Ga4Te3SSe2 (P1)

This crystal was derived from Ga2S2Se (Cc; itself made from Ga2S3 by substitution) by replacing 75% of the S by Te in an ordered pattern.

How was it computed?
We optimised the atoms and lattice with plane-wave PBEsol in GPAW. For comparison we relaxed it with the machine-learned potential MACE-MPA-0.

Computing times, on virtual CPUs of a shared server
Method | k-points | One run
PBEsol (GPAW) | 5×5×4 | 4.3 min on 2 CPUs
MACE-MPA-0 | n/a | under 1 s on 1 CPU
One run is the wall time to compute the 10-atom cell from scratch, at fixed geometry with those k-points, plus any analysis of its bands, orbitals and charges, which differs between methods.

Spin-orbit coupling is left out of the properties listed below, though the crystal holds Te. The formation energy's elemental references include the S8 molecule.

Where are the atoms?
The crystal is triclinic (P1). Its primitive cell in POSCAR format:
Ga4Te3SSe2
1.0
6.0688 -3.4075 0.0663
6.0731 3.4153 -0.0029
-3.897 -0.0664 6.5679
Te S Ga Se
3 1 4 2
Direct
0.7855 0.5335 0.4876
0.5151 0.7946 0.9899
0.2283 0.3815 0.9792
0.4348 0.2411 0.5043
0.7304 0.8757 0.3845
0.8526 0.7496 0.8829
0.3678 0.5366 0.3796
0.5547 0.3568 0.8629
0.9158 0.0977 0.0164
0.0931 0.911 0.5146

What does the calculation predict?
Property | PBEsol | MACE-MPA-0
Band gap (eV) | 0.99 | n/a
Formation energy (eV/atom) | −0.421 | −0.475
Volume per atom (Å³) | 27.29 | 29.39
Bulk modulus (GPa) | n/a | 27
Harmonic-mean electron mass (m_e) | 0.216 | n/a
Harmonic-mean hole mass (m_e) | 0.36 | n/a

In PBEsol the gap is direct; the valence edge is mainly Se p and Te p.

What is known of its stability?
At 0 K, MACE-MPA-0 finds no imaginary vibration in a supercell of 80 atoms. Its PBEsol energy of mixing from Ga2S2Se and Ga2Te2Se in the Cc structure is +11 meV/atom.